Relaxed structures: Ti3AlC

One point defect at a time was put into Ti3AlC: C vacancy; Al vacancy; C-on-Al antisite. The perfect cell has 35 atoms. Its lattice was held, and the atoms relaxed.

A neutral C vacancy in Ti3AlC (Pm-3m), 35-atom cell, relaxed in PBEsol (GPAW):
{"group": "R-3", "cell": {"a": 15.5, "c": 7.175}, "sites": [["Al", "3a", 0, 0, 0], ["Al", "18f", 0.0474, 0.2367, 0.6654], ["C", "18f", 0.0469, 0.2367, 0.1691], ["Ti", "9e", 0, 0.5, 0], ["Ti", "18f", 0.0228, 0.6187, 0.3329], ["Ti", "18f", 0.023, 0.1154, 0.3363], ["Ti", "18f", 0.0717, 0.8575, 0.0003]]}

A neutral Al vacancy in Ti3AlC (Pm-3m), 35-atom cell, relaxed in PBEsol (GPAW):
{"group": "R-3", "cell": {"a": 15.5, "c": 7.175}, "sites": [["Al", "18f", 0.048, 0.2365, 0.6705], ["C", "3b", 0, 0, 0.5], ["C", "18f", 0.0473, 0.2367, 0.1654], ["Ti", "9e", 0, 0.5, 0], ["Ti", "18f", 0.0252, 0.1202, 0.3348], ["Ti", "18f", 0.0255, 0.6226, 0.3259], ["Ti", "18f", 0.0734, 0.8545, 0.9983]]}

A neutral C-on-Al antisite in Ti3AlC (Pm-3m), 35-atom cell, relaxed in PBEsol (GPAW):
35
Lattice="4.1427 -4.1427 -4.1427 -4.1427 0 -8.2854 8.2854 4.1427 0" pbc="T T T"
Ti 0.008 -2.054 -10.3
C 2.061 -2.085 -10.319
Ti 2.074 -0.011 -10.304
Ti 6.197 -0.011 -10.279
C 6.233 2.048 -10.31
Ti 4.136 -2.057 -10.232
Al 8.29 0.009 -8.255
Ti 6.228 -2.05 -8.237
Ti 2.031 -2.001 -8.235
Al -0.043 0.011 -8.235
Al 4.137 0.037 -8.221
Ti 2.022 2.037 -8.228
Ti 6.23 2.077 -8.227
C 2.049 -2.057 -6.158
Ti 4.133 -2.101 -6.176
C 6.217 -2.055 -6.155
Ti 6.253 0.01 -6.173
Ti 10.385 -0.002 -6.186
C 2.077 2.082 -6.178
C 6.191 2.089 -6.176
Ti -2.045 0.004 -6.098
Ti 2.018 0.01 -6.119
Ti 4.137 2.043 -6.141
Ti 8.269 2.071 -6.132
Ti 2.08 -2.101 -4.093
Ti 6.249 -2.051 -4.089
Al -0.016 0 -4.104
Al 4.139 -0.035 -4.105
Al 8.31 -0.015 -4.087
Ti 6.203 2.004 -4.097
Ti 4.139 2.056 -2.062
Ti 2.017 0.004 -2.035
C 6.197 2.057 -2.012
Ti 8.277 2.113 -2.016
C -0.011 0.004 -1.927
